In4SbAsBi2 (I-4)

This crystal was derived from Ga2SbBi (I-42d) by replacing 50% of the Sb by As in an ordered pattern, then replacing Ga by In.

Structure relaxed by r2SCAN in a DFT program. Relaxed separately: PBEsol and the machine-learned potential MACE-MPA-0.

Computing times, on virtual CPUs of a shared AMD EPYC server
Method | k-points | One run
r2SCAN | 8×8×8 | 3.9 min on 1 CPU
PBEsol | 8×8×8 | 2.5 min on 1 CPU
HSE06 | 8×8×8 | 91 s on 16 CPUs
MACE-MPA-0 | n/a | under 1 s on 1 CPU
One run is the wall time to compute the 8-atom cell from scratch, at fixed geometry with those k-points, plus any analysis of its bands, orbitals and charges, which differs between methods.

The density of states is a broadened average over interpolated bands, and can be 20% or more from the value at the Fermi level itself.

Property | r2SCAN | PBEsol | MACE-MPA-0
Formation energy (eV/atom) | −0.185 | −0.028 | −0.070
Volume per atom (Å³) | 34.96 | 34.42 | 36.13
Bulk modulus (GPa) | n/a | n/a | 38
Density of states at E_F (states/eV per atom) | 0.02 | 0.04 | n/a
Highest phonon at Γ (cm⁻¹) | 197 | 197 | 185

It has no band gap in r2SCAN.

At 0 K, r2SCAN finds no imaginary vibration at the zone centre.

Tetragonal, I-4 (No. 82), with a = 6.548 Å, c = 13.043 Å
In 8g (0.262, 0.229, 0.3707)
As 2d (1/2, 0, 1/4)
Sb 2b (0, 0, 1/2)
Bi 2c (0, 1/2, 1/4), 2a (0, 0, 0)